Relaxed structures: InGa2Te2Se

Biaxial strain was applied to InGa2Te2Se in the (001) plane. Positive strain is tensile. Indices refer to the conventional cell of the ordered crystal (Cm). The atoms and the rest of the lattice relaxed, so that the only stress is the imposed one.

InGa2Te2Se (Cm), relaxed in rVV10:
{"group": "Cm", "cell": {"a": 17.35, "b": 4.173, "c": 10.928, "beta": 106.78}, "sites": [["Ga", "2a", 0.0667, 0.5, 0.074], ["Ga", "2a", 0.2484, 0.5, 0.7004], ["Ga", "2a", 0.3614, 0.5, 0.5991], ["Ga", "2a", 0.4324, 0, 0.9156], ["In", "2a", 0.1298, 0, 0.4057], ["In", "2a", 0.2592, 0, 0.3029], ["Se", "2a", 0.0366, 0.5, 0.2889], ["Se", "2a", 0.4475, 0, 0.6924], ["Te", "2a", 0.1428, 0, 0.6737], ["Te", "2a", 0.1608, 0, 0.0391], ["Te", "2a", 0.3384, 0.5, 0.9506], ["Te", "2a", 0.3761, 0.5, 0.3576]]}

InGa2Te2Se (Cm), relaxed in r2SCAN+rVV10:
{"group": "Cm", "cell": {"a": 17.394, "b": 4.069, "c": 10.977, "beta": 109.14}, "sites": [["Ga", "2a", 0.0677, 0.5, 0.0857], ["Ga", "2a", 0.14, 0, 0.3988], ["Ga", "2a", 0.2506, 0, 0.3058], ["Ga", "2a", 0.4342, 0, 0.924], ["In", "2a", 0.241, 0.5, 0.6915], ["In", "2a", 0.3684, 0.5, 0.5975], ["Se", "2a", 0.0552, 0.5, 0.3026], ["Se", "2a", 0.4619, 0, 0.716], ["Te", "2a", 0.1242, 0, 0.632], ["Te", "2a", 0.1605, 0, 0.0569], ["Te", "2a", 0.3415, 0.5, 0.9544], ["Te", "2a", 0.3547, 0.5, 0.3347]]}

InGa2Te2Se (Cm), -3% biaxial strain in the (001) plane, relaxed in r2SCAN+D3(BJ):
{"group": "Cm", "cell": {"a": 16.934, "b": 3.948, "c": 11.64, "beta": 111.2}, "sites": [["Ga", "2a", 0.0684, 0.5, 0.0884], ["Ga", "2a", 0.133, 0, 0.3877], ["Ga", "2a", 0.2533, 0, 0.3195], ["Ga", "2a", 0.4333, 0, 0.9208], ["In", "2a", 0.2383, 0.5, 0.678], ["In", "2a", 0.3761, 0.5, 0.6085], ["Se", "2a", 0.0446, 0.5, 0.285], ["Se", "2a", 0.473, 0, 0.7351], ["Te", "2a", 0.114, 0, 0.6042], ["Te", "2a", 0.1698, 0, 0.0769], ["Te", "2a", 0.3321, 0.5, 0.9357], ["Te", "2a", 0.3641, 0.5, 0.3603]]}

InGa2Te2Se (Cm), -3% biaxial strain in the (001) plane, relaxed in rVV10:
{"group": "Cm", "cell": {"a": 16.84, "b": 4.048, "c": 11.599, "beta": 109.35}, "sites": [["Ga", "2a", 0.0686, 0.5, 0.0763], ["Ga", "2a", 0.2445, 0.5, 0.6873], ["Ga", "2a", 0.3662, 0.5, 0.6105], ["Ga", "2a", 0.4314, 0, 0.9135], ["In", "2a", 0.1238, 0, 0.3946], ["In", "2a", 0.2627, 0, 0.3153], ["Se", "2a", 0.0268, 0.5, 0.2677], ["Se", "2a", 0.4563, 0, 0.7109], ["Te", "2a", 0.1323, 0, 0.6473], ["Te", "2a", 0.1709, 0, 0.0557], ["Te", "2a", 0.3292, 0.5, 0.932], ["Te", "2a", 0.3873, 0.5, 0.3888]]}

InGa2Te2Se (Cm), -3% biaxial strain in the (001) plane, relaxed in r2SCAN+rVV10:
{"group": "Cm", "cell": {"a": 16.899, "b": 3.947, "c": 11.651, "beta": 111.26}, "sites": [["Ga", "2a", 0.0685, 0.5, 0.0885], ["Ga", "2a", 0.1329, 0, 0.3877], ["Ga", "2a", 0.2536, 0, 0.3199], ["Ga", "2a", 0.4331, 0, 0.9206], ["In", "2a", 0.238, 0.5, 0.6776], ["In", "2a", 0.3763, 0.5, 0.6085], ["Se", "2a", 0.0442, 0.5, 0.2847], ["Se", "2a", 0.4734, 0, 0.7356], ["Te", "2a", 0.1134, 0, 0.6037], ["Te", "2a", 0.1702, 0, 0.0771], ["Te", "2a", 0.3316, 0.5, 0.9353], ["Te", "2a", 0.3648, 0.5, 0.3608]]}

InGa2Te2Se (Cm), -1.5% biaxial strain in the (001) plane, relaxed in r2SCAN+D3(BJ):
{"group": "Cm", "cell": {"a": 17.175, "b": 4.009, "c": 11.187, "beta": 109.63}, "sites": [["Ga", "2a", 0.0678, 0.5, 0.0865], ["Ga", "2a", 0.1378, 0, 0.3947], ["Ga", "2a", 0.252, 0, 0.3102], ["Ga", "2a", 0.4335, 0, 0.9235], ["In", "2a", 0.24, 0.5, 0.687], ["In", "2a", 0.3713, 0.5, 0.601], ["Se", "2a", 0.0513, 0.5, 0.2965], ["Se", "2a", 0.4659, 0, 0.7235], ["Te", "2a", 0.1202, 0, 0.6217], ["Te", "2a", 0.1639, 0, 0.0635], ["Te", "2a", 0.3375, 0.5, 0.9486], ["Te", "2a", 0.3589, 0.5, 0.3433]]}

InGa2Te2Se (Cm), -1.5% biaxial strain in the (001) plane, relaxed in rVV10:
{"group": "Cm", "cell": {"a": 17.089, "b": 4.11, "c": 11.066, "beta": 107.05}, "sites": [["Ga", "2a", 0.0679, 0.5, 0.0736], ["Ga", "2a", 0.2465, 0.5, 0.6981], ["Ga", "2a", 0.3621, 0.5, 0.602], ["Ga", "2a", 0.4326, 0, 0.915], ["In", "2a", 0.1279, 0, 0.4039], ["In", "2a", 0.2602, 0, 0.3057], ["Se", "2a", 0.0336, 0.5, 0.2821], ["Se", "2a", 0.4502, 0, 0.6965], ["Te", "2a", 0.1382, 0, 0.6682], ["Te", "2a", 0.165, 0, 0.0422], ["Te", "2a", 0.3359, 0.5, 0.9468], ["Te", "2a", 0.3799, 0.5, 0.366]]}

InGa2Te2Se (Cm), -1.5% biaxial strain in the (001) plane, relaxed in r2SCAN+rVV10:
{"group": "Cm", "cell": {"a": 17.138, "b": 4.008, "c": 11.196, "beta": 109.71}, "sites": [["Ga", "2a", 0.0679, 0.5, 0.0866], ["Ga", "2a", 0.1379, 0, 0.3948], ["Ga", "2a", 0.2524, 0, 0.3105], ["Ga", "2a", 0.4333, 0, 0.9234], ["In", "2a", 0.2395, 0.5, 0.6868], ["In", "2a", 0.3712, 0.5, 0.601], ["Se", "2a", 0.0511, 0.5, 0.2963], ["Se", "2a", 0.4662, 0, 0.7239], ["Te", "2a", 0.1194, 0, 0.6211], ["Te", "2a", 0.1643, 0, 0.0635], ["Te", "2a", 0.337, 0.5, 0.9485], ["Te", "2a", 0.3597, 0.5, 0.3438]]}

InGa2Te2Se (Cm), +1.5% biaxial strain in the (001) plane, relaxed in r2SCAN+D3(BJ):
{"group": "Cm", "cell": {"a": 17.689, "b": 4.131, "c": 10.897, "beta": 109.3}, "sites": [["Ga", "2a", 0.0677, 0.5, 0.0855], ["Ga", "2a", 0.1413, 0, 0.4009], ["Ga", "2a", 0.2484, 0, 0.3037], ["Ga", "2a", 0.4352, 0, 0.9236], ["In", "2a", 0.2425, 0.5, 0.6941], ["In", "2a", 0.3665, 0.5, 0.5962], ["Se", "2a", 0.0585, 0.5, 0.306], ["Se", "2a", 0.4586, 0, 0.7108], ["Te", "2a", 0.1288, 0, 0.638], ["Te", "2a", 0.1573, 0, 0.0542], ["Te", "2a", 0.3459, 0.5, 0.9569], ["Te", "2a", 0.3494, 0.5, 0.3302]]}

InGa2Te2Se (Cm), +1.5% biaxial strain in the (001) plane, relaxed in rVV10:
{"group": "Cm", "cell": {"a": 17.609, "b": 4.236, "c": 10.869, "beta": 107.1}, "sites": [["Ga", "2a", 0.0657, 0.5, 0.0748], ["Ga", "2a", 0.2501, 0.5, 0.7016], ["Ga", "2a", 0.3605, 0.5, 0.5973], ["Ga", "2a", 0.4321, 0, 0.9159], ["In", "2a", 0.1316, 0, 0.4062], ["In", "2a", 0.2586, 0, 0.3012], ["Se", "2a", 0.0392, 0.5, 0.2934], ["Se", "2a", 0.4447, 0, 0.6902], ["Te", "2a", 0.1469, 0, 0.6763], ["Te", "2a", 0.157, 0, 0.0374], ["Te", "2a", 0.3407, 0.5, 0.9527], ["Te", "2a", 0.3731, 0.5, 0.3531]]}

InGa2Te2Se (Cm), +1.5% biaxial strain in the (001) plane, relaxed in r2SCAN+rVV10:
{"group": "Cm", "cell": {"a": 17.65, "b": 4.131, "c": 10.895, "beta": 109.33}, "sites": [["Ga", "2a", 0.0678, 0.5, 0.0854], ["Ga", "2a", 0.1415, 0, 0.4011], ["Ga", "2a", 0.2489, 0, 0.3038], ["Ga", "2a", 0.435, 0, 0.9236], ["In", "2a", 0.242, 0.5, 0.6939], ["In", "2a", 0.3663, 0.5, 0.5961], ["Se", "2a", 0.0585, 0.5, 0.3059], ["Se", "2a", 0.4587, 0, 0.7111], ["Te", "2a", 0.1279, 0, 0.6376], ["Te", "2a", 0.1577, 0, 0.054], ["Te", "2a", 0.3454, 0.5, 0.957], ["Te", "2a", 0.3503, 0.5, 0.3305]]}

InGa2Te2Se (Cm), +3% biaxial strain in the (001) plane, relaxed in r2SCAN+D3(BJ):
{"group": "Cm", "cell": {"a": 17.951, "b": 4.192, "c": 10.86, "beta": 109.82}, "sites": [["Ga", "2a", 0.0677, 0.5, 0.0854], ["Ga", "2a", 0.1429, 0, 0.4027], ["Ga", "2a", 0.2468, 0, 0.3022], ["Ga", "2a", 0.4359, 0, 0.923], ["In", "2a", 0.2435, 0.5, 0.696], ["In", "2a", 0.3645, 0.5, 0.5952], ["Se", "2a", 0.0618, 0.5, 0.3084], ["Se", "2a", 0.4554, 0, 0.7071], ["Te", "2a", 0.1323, 0, 0.6418], ["Te", "2a", 0.1545, 0, 0.0521], ["Te", "2a", 0.3453, 0.5, 0.3273], ["Te", "2a", 0.3495, 0.5, 0.9588]]}

InGa2Te2Se (Cm), +3% biaxial strain in the (001) plane, relaxed in rVV10:
{"group": "Cm", "cell": {"a": 17.87, "b": 4.298, "c": 10.838, "beta": 107.69}, "sites": [["Ga", "2a", 0.0682, 0.5, 0.084], ["Ga", "2a", 0.1409, 0, 0.4043], ["Ga", "2a", 0.2483, 0, 0.2974], ["Ga", "2a", 0.4351, 0, 0.9243], ["In", "2a", 0.2422, 0.5, 0.7006], ["In", "2a", 0.3664, 0.5, 0.5934], ["Se", "2a", 0.0584, 0.5, 0.3116], ["Se", "2a", 0.458, 0, 0.703], ["Te", "2a", 0.1299, 0, 0.6501], ["Te", "2a", 0.1569, 0, 0.0456], ["Te", "2a", 0.3467, 0.5, 0.9642], ["Te", "2a", 0.3489, 0.5, 0.3216]]}

InGa2Te2Se (Cm), +3% biaxial strain in the (001) plane, relaxed in r2SCAN+rVV10:
{"group": "Cm", "cell": {"a": 17.912, "b": 4.192, "c": 10.855, "beta": 109.84}, "sites": [["Ga", "2a", 0.0679, 0.5, 0.0854], ["Ga", "2a", 0.1432, 0, 0.403], ["Ga", "2a", 0.2473, 0, 0.3023], ["Ga", "2a", 0.4357, 0, 0.923], ["In", "2a", 0.243, 0.5, 0.6958], ["In", "2a", 0.3642, 0.5, 0.5951], ["Se", "2a", 0.0619, 0.5, 0.3084], ["Se", "2a", 0.4554, 0, 0.7072], ["Te", "2a", 0.1314, 0, 0.6415], ["Te", "2a", 0.1549, 0, 0.0518], ["Te", "2a", 0.3461, 0.5, 0.3275], ["Te", "2a", 0.3491, 0.5, 0.9589]]}

InGa2Te2Se (Cm), +3% biaxial strain in the (001) plane, other dimensions held, relaxed in r2SCAN+D3(BJ):
{"group": "Cm", "cell": {"a": 17.951, "b": 4.192, "c": 11.018, "beta": 109.61}, "sites": [["Ga", "2a", 0.0672, 0.5, 0.0866], ["Ga", "2a", 0.1413, 0, 0.4007], ["Ga", "2a", 0.2464, 0, 0.304], ["Ga", "2a", 0.4362, 0, 0.9223], ["In", "2a", 0.2442, 0.5, 0.6938], ["In", "2a", 0.3663, 0.5, 0.5967], ["Se", "2a", 0.0604, 0.5, 0.3066], ["Se", "2a", 0.4568, 0, 0.7094], ["Te", "2a", 0.1325, 0, 0.6378], ["Te", "2a", 0.1552, 0, 0.0568], ["Te", "2a", 0.3452, 0.5, 0.3309], ["Te", "2a", 0.3484, 0.5, 0.9544]]}

InGa2Te2Se (Cm), +3% biaxial strain in the (001) plane, other dimensions held, relaxed in rVV10:
{"group": "Cm", "cell": {"a": 17.87, "b": 4.298, "c": 10.956, "beta": 107.25}, "sites": [["Ga", "2a", 0.0647, 0.5, 0.0761], ["Ga", "2a", 0.2523, 0.5, 0.7019], ["Ga", "2a", 0.3604, 0.5, 0.5972], ["Ga", "2a", 0.4324, 0, 0.9151], ["In", "2a", 0.1319, 0, 0.4058], ["In", "2a", 0.2569, 0, 0.3004], ["Se", "2a", 0.0409, 0.5, 0.2955], ["Se", "2a", 0.4428, 0, 0.6894], ["Te", "2a", 0.1514, 0, 0.6766], ["Te", "2a", 0.1542, 0, 0.0386], ["Te", "2a", 0.3426, 0.5, 0.9511], ["Te", "2a", 0.3694, 0.5, 0.3522]]}

InGa2Te2Se (Cm), +3% biaxial strain in the (001) plane, other dimensions held, relaxed in r2SCAN+rVV10:
{"group": "Cm", "cell": {"a": 17.912, "b": 4.192, "c": 11.011, "beta": 109.61}, "sites": [["Ga", "2a", 0.0673, 0.5, 0.0865], ["Ga", "2a", 0.1416, 0, 0.401], ["Ga", "2a", 0.2468, 0, 0.304], ["Ga", "2a", 0.4359, 0, 0.9224], ["In", "2a", 0.2437, 0.5, 0.6937], ["In", "2a", 0.3662, 0.5, 0.5966], ["Se", "2a", 0.0604, 0.5, 0.3067], ["Se", "2a", 0.4568, 0, 0.7095], ["Te", "2a", 0.1318, 0, 0.6377], ["Te", "2a", 0.1556, 0, 0.0565], ["Te", "2a", 0.346, 0.5, 0.3309], ["Te", "2a", 0.3479, 0.5, 0.9546]]}
